Computed properties of Co3Zn2Ga (P-3m1)

This crystal was built from Co3Zn2Ge (P-3m1) by replacing Ge by Ga.

VASP relaxed the cell in r2SCAN, with PBE PAW potentials (Co, Zn, Ga_d), a 500 eV cutoff, Gaussian smearing of 0.1 eV. That geometry also served for RPA@r2SCAN (VASP). A copy was also relaxed with PBEsol (VASP) and the machine-learned potential PET-OMat-S.

Computing times, on virtual CPUs of a shared AMD EPYC server
Method | k-points | One run
r2SCAN (VASP) | 11×11×7 | 3.2 min on 4 CPUs
PBEsol (VASP) | 11×11×7 | 2.4 min on 1 CPU
RPA@r2SCAN (VASP) | n/a | 72 min on 16 CPUs
PET-OMat-S | n/a | under 1 s on 1 CPU
One run is the wall time to compute the 6-atom cell from scratch, at fixed geometry with those k-points, plus any analysis of its bands, orbitals and charges, which differs between methods. The RPA's time for a cell covers about twenty starts of its program, on the primitive cell and several k-meshes, which count as one run.

The properties listed below are for a state with no moment on Co. The RPA's numerical error is about 5 meV per atom in a crystal with a clear gap and 15 in one without, or at times three times that, so it doesn't resolve smaller differences. Its formation energies count from magnetic elements whose own energies can be 0.1 to 0.2 eV per atom off. The density of states is a broadened average over interpolated bands, and can be 20% or more from the value at the Fermi level itself.

The crystal is trigonal (P-3m1). Its primitive cell in extended XYZ format, in Å:
6
Lattice="4.0137 0 0 -2.0068 3.476 0 0 0 4.9192" pbc="T T T"
Co 0 0 0
Co 0 2.317 1.669
Co 2.007 1.159 3.25
Zn 0 2.317 4.138
Zn 2.007 1.159 0.782
Ga 0 0 2.46

Method | Formation energy (eV/atom) | Volume per atom (Å³) | Bulk modulus (GPa) | Density of states at E_F (states/eV per atom)
r2SCAN | −0.016 | 11.44 | n/a | 0.61
PBEsol | −0.142 | 11.34 | n/a | 1.01
RPA@r2SCAN | −0.059 | n/a | n/a | n/a
PET-OMat-S | −0.106 | 11.90 | 165 | n/a

It has no band gap in r2SCAN, and the states at the Fermi level are mainly Co d.

At 0 K, PET-OMat-S finds no imaginary vibration in a supercell of 48 atoms.